Relaxed structures: Sc3GeN2

One point defect at a time was put into Sc3GeN2: Sc vacancy (6-fold site); Sc vacancy (3-fold site); N interstitial. The perfect cell has 36 atoms. Its lattice was held, and the atoms relaxed.

A neutral Sc vacancy (6-fold site) in Sc3GeN2 (P63/mmc), 36-atom cell, relaxed in r2SCAN:
{"group": "P-31m", "cell": {"a": 5.576, "c": 18.691}, "sites": [["Ge", "2e", 0, 0, 0.251], ["Ge", "4h", "1/3", "2/3", 0.2495], ["N", "6k", 0, 0.3333, 0.429], ["N", "6k", 0, 0.3603, 0.0751], ["Sc", "1b", 0, 0, 0.5], ["Sc", "2c", "1/3", "2/3", 0], ["Sc", "2d", "1/3", "2/3", 0.5], ["Sc", "6k", 0, 0.3213, 0.871], ["Sc", "6k", 0, 0.3337, 0.633]]}

A neutral Sc vacancy (6-fold site) in Sc3GeN2 (P63/mmc), 36-atom cell, relaxed in PBEsol:
{"group": "P-31m", "cell": {"a": 5.523, "c": 18.642}, "sites": [["Ge", "2e", 0, 0, 0.251], ["Ge", "4h", "1/3", "2/3", 0.2494], ["N", "6k", 0, 0.3333, 0.4291], ["N", "6k", 0, 0.3596, 0.0748], ["Sc", "1b", 0, 0, 0.5], ["Sc", "2c", "1/3", "2/3", 0], ["Sc", "2d", "1/3", "2/3", 0.5], ["Sc", "6k", 0, 0.3211, 0.8712], ["Sc", "6k", 0, 0.3337, 0.6321]]}

A neutral Sc vacancy (3-fold site) in Sc3GeN2 (P63/mmc), 36-atom cell, relaxed in r2SCAN:
{"group": "P31m", "cell": {"a": 5.576, "c": 18.691}, "sites": [["Ge", "3c", 0, 0.296, 0.7502], ["Ge", "3c", 0, 0.3675, 0.2506], ["N", "1a", 0, 0, 0.5724], ["N", "1a", 0, 0, 0.9277], ["N", "2b", "1/3", "2/3", 0.573], ["N", "2b", "1/3", "2/3", 0.9246], ["N", "3c", 0, 0.6369, 0.0641], ["N", "3c", 0, 0.669, 0.4312], ["Sc", "1a", 0, 0, 0.3657], ["Sc", "2b", "1/3", "2/3", 0.1299], ["Sc", "2b", "1/3", "2/3", 0.3707], ["Sc", "3c", 0, 0.3227, 0.0029], ["Sc", "3c", 0, 0.3311, 0.5019], ["Sc", "3c", 0, 0.6621, 0.8664], ["Sc", "3c", 0, 0.6634, 0.6346]]}

A neutral Sc vacancy (3-fold site) in Sc3GeN2 (P63/mmc), 36-atom cell, relaxed in PBEsol:
{"group": "P31m", "cell": {"a": 5.523, "c": 18.642}, "sites": [["Ge", "3c", 0, 0.3279, 0.7501], ["Ge", "3c", 0, 0.3591, 0.2502], ["N", "1a", 0, 0, 0.5723], ["N", "1a", 0, 0, 0.9278], ["N", "2b", "1/3", "2/3", 0.5725], ["N", "2b", "1/3", "2/3", 0.9255], ["N", "3c", 0, 0.638, 0.0646], ["N", "3c", 0, 0.6685, 0.4311], ["Sc", "1a", 0, 0, 0.3669], ["Sc", "2b", "1/3", "2/3", 0.1295], ["Sc", "2b", "1/3", "2/3", 0.3709], ["Sc", "3c", 0, 0.3234, 0.0026], ["Sc", "3c", 0, 0.3323, 0.5018], ["Sc", "3c", 0, 0.6644, 0.8672], ["Sc", "3c", 0, 0.6662, 0.6338]]}

A neutral N interstitial in Sc3GeN2 (P63/mmc), 36-atom cell, relaxed in r2SCAN:
{"group": "P-62m", "cell": {"a": 5.576, "c": 18.691}, "sites": [["Ge", "3f", 0, 0.6995, 0], ["Ge", "3g", 0, 0.6345, 0.5], ["N", "1b", 0, 0, 0.5], ["N", "2e", 0, 0, 0.1786], ["N", "4h", "1/3", "2/3", 0.178], ["N", "6i", 0, 0.3335, 0.3201], ["Sc", "2e", 0, 0, 0.3871], ["Sc", "4h", "1/3", "2/3", 0.3803], ["Sc", "6i", 0, 0.3363, 0.1159], ["Sc", "6i", 0, 0.6686, 0.2491]]}

A neutral N interstitial in Sc3GeN2 (P63/mmc), 36-atom cell, relaxed in PBEsol:
{"group": "P-62m", "cell": {"a": 5.523, "c": 18.642}, "sites": [["Ge", "3f", 0, 0.6709, 0], ["Ge", "3g", 0, 0.631, 0.5], ["N", "1b", 0, 0, 0.5], ["N", "2e", 0, 0, 0.1787], ["N", "4h", "1/3", "2/3", 0.1784], ["N", "6i", 0, 0.3334, 0.3201], ["Sc", "2e", 0, 0, 0.3868], ["Sc", "4h", "1/3", "2/3", 0.3796], ["Sc", "6i", 0, 0.334, 0.1169], ["Sc", "6i", 0, 0.668, 0.2492]]}
